Orthorhombic MnCoPt2 from first principles

This crystal was built from FeCoPt2 (Cmmm; itself made from CoPt by substitution) by replacing Fe by Mn.

PBEsol: plane-wave DFT (GPAW), gave the structure
PET-OMat-S: machine-learned potential, relaxed for itself
LDA: all-electron DFT (FLEUR), at the PBEsol geometry

Computing times, on virtual CPUs of a shared server
Method | k-points | One run
PBEsol (GPAW) | 9×9×14 | 2.9 min on 8 CPUs
LDA (FLEUR) | 9×9×14 | not given
PET-OMat-S | n/a | under 1 s on 1 CPU
One run is the wall time to compute the 4-atom cell from scratch, at fixed geometry with those k-points, plus any analysis of its bands, orbitals and charges, which differs between methods.

The density of states is a broadened average over interpolated bands, and can be 20% or more from the value at the Fermi level itself. The formation energy's elemental references include antiferromagnetic fcc Mn. The Fermi velocity is from interpolated bands, which at times puts it 10 to 20% too low. Bulk MnCoPt2 was computed with parallel spins. At its relaxed geometry under PBEsol, one antiparallel start ends about 40 meV per magnetic atom lower, so the moment, gap and stability given are not the ground state's.

The crystal is orthorhombic, Cmmm (No. 65), with a = 5.382 Å, b = 7.408 Å, c = 2.705 Å. Its sites are Mn 2a (0, 0, 0); Co 2b (0, 1/2, 0); Pt 4f (1/4, 1/4, 1/2).

At 0 K, PET-OMat-S finds no imaginary vibration in a supercell of 64 atoms.

Property | PBEsol | PET-OMat-S | LDA
Formation energy (eV/atom) | −0.149 | −0.238 | n/a
Spin moment per atom (μB) | 1.45 | n/a | 1.34
Volume per atom (Å³) | 13.48 | 13.38 | n/a
Bulk modulus (GPa) | n/a | 121 | n/a
Density of states at E_F (states/eV per atom) | 0.94 | n/a | 1.11
Mean Fermi velocity (10⁵ m/s) | 3.2 | n/a | 2.9

It has no band gap in PBEsol, and the states at the Fermi level are mainly Co d, Pt d and Mn d.